Crystal record: La3Au2Si4 (C2/m)

The starting structure is a calculated one from the Alexandria database (agm003338152).

VASP relaxed the cell in r2SCAN, with PBE PAW potentials (Si, La, Au), a 450 eV cutoff, Gaussian smearing of 0.1 eV. That geometry also served for the hybrid HSE06 (VASP). A copy was also relaxed with PBEsol (VASP).

Computing times, on virtual CPUs of a shared Intel Xeon server
Method | k-points | One run
r2SCAN (VASP) | 7×7×4 | 4.1 min on 6 CPUs
PBEsol (VASP) | 7×7×4 | 4.3 min on 2 CPUs
HSE06 (VASP) | 8×8×4 | 45 min on 16 CPUs
One run is the wall time to compute the 9-atom cell from scratch, at fixed geometry with those k-points, plus any analysis of its bands, orbitals and charges, which differs between methods. HSE06 (VASP) takes its exact exchange from every second k-point along each axis.

HSE06 tends to make a metal's bands too wide and its moments too large, so a GGA is often nearer to measurement. The density of states is a broadened average over interpolated bands, and can be 20% or more from the value at the Fermi level itself.

data_La3Au2Si4
_symmetry_space_group_name_H-M 'C2/m'
_symmetry_Int_Tables_number 12
_cell_length_a 11.432
_cell_length_b 4.266
_cell_length_c 8.525
_cell_angle_alpha 90
_cell_angle_beta 98.9
_cell_angle_gamma 90
loop_
_atom_site_label
_atom_site_fract_x
_atom_site_fract_y
_atom_site_fract_z
Si1 0.0535 0 0.3908
Si2 0.7223 0 0.0539
La1 0 0 0
La2 0.3365 0 0.3305
Au1 0.612 0 0.2793

Formation energy (eV/atom): r2SCAN gives −0.928, PBEsol gives −0.885
Volume per atom (Å³): r2SCAN gives 22.82, PBEsol gives 22.07
Bulk modulus (GPa): PBEsol gives 99
Density of states at E_F (states/eV per atom): r2SCAN gives 0.48, HSE06 gives 0.38, PBEsol gives 0.49
Shear modulus (GPa): PBEsol gives 58
Debye temperature from elasticity (K): PBEsol gives 323

It has no band gap in r2SCAN. It has none in HSE06 either. The machine-learned potential PET-MAD-S 1.6 disagrees on the shear modulus, giving 40 GPa. r2SCAN in the program GPAW has no result, as it didn't converge within the allowed steps. PBEsol in the program GPAW has no result, as it didn't converge within the allowed steps.

At 0 K, PBEsol finds no imaginary vibration at the zone centre.